Computed properties of Sc2TiB6 (R-3m)

Sc2TiB6 was built from TiB2 (P6/mmm) by replacing 66.7% of the Ti by Sc in an ordered pattern.

Structure relaxed by PBEsol in the program VASP. Relaxed separately: the machine-learned potential PET-OMAD-S.

Computing times, on virtual CPUs of a shared server
Method | k-points | One run
PBEsol (VASP) | 8×8×8 | 3 min on 1 CPU
PET-OMAD-S | n/a | under 1 s on 1 CPU
One run is the wall time to compute the 9-atom cell from scratch, at fixed geometry with those k-points, plus any analysis of its bands, orbitals and charges, which differs between methods.

The thermal expansion is from quasi-harmonic theory to first order, for the perfect crystal. Against 85 measured crystals, PBEsol's mean coefficient was typically 8% off in insulators and 12% in metals, mostly too low, and one time in ten a quarter off or more. The phonons were computed in supercells, with k-meshes of their own and a smearing of 0.3 eV. The learned potential's expansion is only a rough guide: typically 10% off PBEsol's, and at times a third or more. A metal's electrons add a small part, which the learned potential leaves out. The heat capacity is that of harmonic phonons and any free electrons at the static lattice, with the work of expansion. Against 97 measured crystals, PBEsol's heat capacity was typically 1.5% off, and one time in ten 5% or more.

data_Sc2TiB6
_symmetry_space_group_name_H-M 'R-3m'
_symmetry_Int_Tables_number 166
_cell_length_a 5.352
_cell_length_b 5.352
_cell_length_c 10.156
_cell_angle_alpha 90
_cell_angle_beta 90
_cell_angle_gamma 120
loop_
_atom_site_label
_atom_site_fract_x
_atom_site_fract_y
_atom_site_fract_z
B1 0 0.3353 0
Sc1 0 0 0.1669
Ti1 0 0 0.5

Property | Method and value
Formation energy (eV/atom) | PBEsol gives −0.949, PET-OMAD-S gives −0.971
Volume per atom (Å³) | PBEsol gives 9.33, PET-OMAD-S gives 9.31
Mean linear thermal expansion coefficient at 300 K (10⁻⁶/K) | PBEsol gives 5.36, PET-OMAD-S gives 5.64
Heat capacity at constant pressure at 300 K (J/(K·mol of atoms)) | PBEsol gives 15.7, PET-OMAD-S gives 15.8

It has no band gap in PBEsol, and the states at the Fermi level are mainly Ti d and Sc d.

At 0 K, PBEsol finds no imaginary vibration at the zone centre. Its PBEsol energy of mixing from TiB2 and ScB2 in the P6/mmm structure is +17 meV/atom.